Relaxed structures: Ag3Sn

Biaxial strain was applied to Ag3Sn in the (010) plane. Positive strain is tensile. The atoms and the rest of the lattice relaxed, so that the only stress is the imposed one.

Ag3Sn (Pmmn), +0.8% biaxial strain in the (010) plane, relaxed in PBE (VASP):
{"group": "Pmmn", "origin": 2, "cell": {"a": 4.936, "b": 6.014, "c": 5.276}, "sites": [["Ag", "2b", 0.25, 0.75, 0.675], ["Ag", "4e", 0.25, 0.5009, 0.1628], ["Sn", "2a", 0.25, 0.25, 0.6661]]}

Ag3Sn (Pmmn), +1.6% biaxial strain in the (010) plane, relaxed in PBE (VASP):
{"group": "Pmmn", "origin": 2, "cell": {"a": 4.975, "b": 5.97, "c": 5.318}, "sites": [["Ag", "2b", 0.25, 0.75, 0.6759], ["Ag", "4e", 0.25, 0.5009, 0.1619], ["Sn", "2a", 0.25, 0.25, 0.664]]}

Ag3Sn (Pmmn), +2.4% biaxial strain in the (010) plane, relaxed in PBE (VASP):
{"group": "Pmmn", "origin": 2, "cell": {"a": 5.014, "b": 5.933, "c": 5.36}, "sites": [["Ag", "2b", 0.25, 0.75, 0.6771], ["Ag", "4e", 0.25, 0.501, 0.161], ["Sn", "2a", 0.25, 0.25, 0.6616]]}

Ag3Sn (Pmmn), +2.4% biaxial strain in the (010) plane, other dimensions held, relaxed in PBE (VASP):
{"group": "Pmmn", "origin": 2, "cell": {"a": 5.014, "b": 6.061, "c": 5.36}, "sites": [["Ag", "2b", 0.25, 0.75, 0.6776], ["Ag", "4e", 0.25, 0.501, 0.1623], ["Sn", "2a", 0.25, 0.25, 0.6643]]}
